Relaxed structures: RuTlTeO6

One point defect at a time was put into RuTlTeO6: O vacancy; O interstitial; Ru interstitial. The perfect cell has 27 atoms. Its lattice was held, and the atoms relaxed.

A neutral O vacancy in RuTlTeO6 (P312), 27-atom cell, spin-polarized, relaxed in PBEsol:
26
Lattice="5.2563 0 5.0898 -2.6281 4.5521 5.0898 -2.6281 -4.5521 5.0898" pbc="T T T"
O -0.993 -1.673 3.598
O 2.032 -0.025 3.62
Tl 0.015 0.225 5.036
Tl 5.176 -0.009 5.107
O -1.686 -2.916 6.523
O 0.963 -1.69 6.538
O -2.061 -0.02 6.512
O -1.558 2.774 6.513
O 3.271 -0.005 6.564
O 1.149 1.729 6.702
Ru -2.613 -1.461 7.532
Te -0.019 -3.064 7.581
Ru 2.577 -1.529 7.623
Te -2.651 1.567 7.653
Ru 0.06 3.017 7.678
Te 2.791 1.538 7.779
O 1.642 -2.843 8.693
O -1.107 -1.772 8.702
O -3.274 -0.055 8.693
O 1.933 -0.106 8.74
O -0.973 1.716 8.744
O 1.563 2.878 8.855
Tl 0.018 -0.039 10.151
O 1.004 -1.648 11.587
O -1.974 -0.071 11.615
O 0.95 1.749 11.614

A neutral O interstitial in RuTlTeO6 (P312), 27-atom cell, spin-polarized, relaxed in PBEsol:
28
Lattice="5.2563 0 5.0898 -2.6281 4.5521 5.0898 -2.6281 -4.5521 5.0898" pbc="T T T"
O 1.956 -0.019 3.601
O -1.194 -1.812 3.679
O -1.112 1.813 3.72
Tl -0.06 -0.003 5.031
O 0.9 -1.709 6.511
O -1.923 -0.009 6.544
O 3.207 -0.032 6.536
O 0.949 1.73 6.501
O -1.61 2.822 6.534
O -1.727 -2.833 6.592
Te -0.077 -3.029 7.596
Ru 2.581 -1.552 7.581
Te 2.588 1.486 7.609
Ru -0.062 3.031 7.597
Ru -2.756 -1.435 7.686
Te -2.701 1.4 7.685
O 1.565 -2.794 8.677
O -1.043 -1.843 8.739
O 1.905 -0.006 8.681
O 1.589 2.819 8.653
O -0.978 1.901 8.76
O -2.472 -0.074 9.086
Tl -0.055 0.064 10.191
O 1.146 -2.019 11.507
O 0.958 2.023 11.47
O -1.995 0.032 11.649
O 1.039 -0.063 12.79
Tl 0.049 -0.049 15.153

A neutral Ru interstitial in RuTlTeO6 (P312), 27-atom cell, spin-polarized, relaxed in PBEsol:
{"group": "R32", "cell": {"a": 9.104, "c": 15.27}, "sites": [["O", "18f", 0.0645, 0.5256, 0.9227], ["O", "18f", 0.0978, 0.547, 0.2699], ["O", "18f", 0.1089, 0.5554, 0.5997], ["Ru", "3a", 0, 0, 0], ["Ru", "9d", 0, 0.3331, 0], ["Te", "9d", 0, 0.6585, 0], ["Tl", "3b", 0, 0, 0.5], ["Tl", "6c", 0, 0, 0.1917]]}
